Relaxed structures: InGa2AlAs4

The amount of Sn in InGa2AlAs4 was varied, by putting it in place of one Ga atom (site 1 of 2) in cells of 32 and 16 atoms. In each cell the atoms and the lattice relaxed.

Sn substituting for Ga (site 1 of 2) in InGa2AlAs4 (P3m1), 12.5% Sn, relaxed in PBEsol (GPAW):
{"group": "P3m1", "cell": {"a": 8.228, "c": 13.472}, "sites": [["Al", "1c", "2/3", "1/3", 0.7526], ["Al", "3d", 0.1679, 0.3358, 0.7552], ["As", "1a", 0, 0, 0.3146], ["As", "1a", 0, 0, 0.8077], ["As", "1c", "2/3", "1/3", 0.0521], ["As", "1c", "2/3", "1/3", 0.5681], ["As", "3d", 0.1669, 0.3337, 0.0506], ["As", "3d", 0.1769, 0.3539, 0.5712], ["As", "3d", 0.5005, 0.0009, 0.3225], ["As", "3d", 0.5008, 0.0016, 0.8099], ["Ga", "1a", 0, 0, 0.9934], ["Ga", "3d", 0.5004, 0.0008, 0.9941], ["Ga", "3d", 0.502, 0.0041, 0.505], ["In", "1c", "2/3", "1/3", 0.2468], ["In", "3d", 0.169, 0.3381, 0.2458], ["Sn", "1a", 0, 0, 0.51]]}

Sn substituting for Ga (site 1 of 2) in InGa2AlAs4 (P3m1), 25% Sn, relaxed in PBEsol (GPAW):
16
Lattice="2.0552 -3.5597 0 -4.1104 0 0 0 0 -27.5278" pbc="T T T"
Ga 0 -2.373 -27.246
As 0 -2.373 -24.766
Al 0 0 -23.997
As 0 0 -21.522
Ga 0 -2.373 -20.729
As 0 -2.373 -18.261
In 0 0 -17.269
As 0 0 -14.631
Ga 0 -2.373 -13.857
As 0 -2.373 -11.358
Al 0 0 -10.632
As 0 0 -8.144
Sn 0 -2.373 -6.934
As 0 -2.373 -4.176
In 0 0 -3.135
As 0 0 -0.504
